Crystal record: Mg4Pd3Cd (R-3m)

Mg4Pd3Cd was derived from Mg4Pd3Au (R-3m) by replacing Au by Cd.

The geometry is from r2SCAN (our DFT code, 500 eV cutoff) under symmetry constraints. Values from the hybrid HSE06 (our DFT code), PBEsol (our DFT code) and the machine-learned potential PET-MAD-S 1.6 follow a separate relaxation.

Computing times, on virtual CPUs of a shared AMD EPYC server
Method | k-points | One run
r2SCAN (our DFT code) | 10×10×10 | 2 min on 1 CPU
r2SCAN (VASP) | 10×10×10 | not given
PBEsol (our DFT code) | 10×10×10 | 62 s on 1 CPU
rMS-RPBEl (VASP) | 10×10×10 | not given
LAK (VASP) | 10×10×10 | not given
HSE06 (our DFT code) | 8×8×8 | 1.7 min on 12 CPUs
PET-MAD-S 1.6 | n/a | under 1 s on 1 CPU
One run is the wall time to compute the 8-atom cell from scratch, at fixed geometry with those k-points, plus any analysis of its bands, orbitals and charges, which differs between methods.

HSE06 tends to make a metal's bands too wide and its moments too large, so a GGA is often nearer to measurement. The density of states is a broadened average over interpolated bands, and can be 20% or more from the value at the Fermi level itself.

The crystal is trigonal (R-3m). Its primitive cell in extended XYZ format, in Å:
8
Lattice="2.2765 3.943 0 -2.2765 3.943 0 0 -2.6286 7.4856" pbc="T T T"
Mg 0 0 2.672
Mg 0 5.257 4.813
Mg 0 2.629 0.819
Mg 0 2.629 6.666
Pd 0 0 0
Pd 0 0 5.562
Pd 0 5.257 1.923
Cd 0 2.629 3.743

Property | r2SCAN | HSE06 | PBEsol | PET-MAD-S 1.6
Formation energy (eV/atom) | −0.563 | −0.672 | −0.548 | −0.580
Volume per atom (Å³) | 16.80 | 17.03 | 16.57 | 16.69
Bulk modulus (GPa) | n/a | n/a | 89 | 83
Density of states at E_F (states/eV per atom) | 0.34 | 0.29 | 0.36 | n/a
Shear modulus (GPa) | n/a | n/a | 30 | 28
Debye temperature from elasticity (K) | n/a | n/a | 278 | 270

It has no band gap in r2SCAN. It has none in HSE06 either.

At 0 K, PET-MAD-S 1.6 finds no imaginary vibration in a supercell of 64 atoms.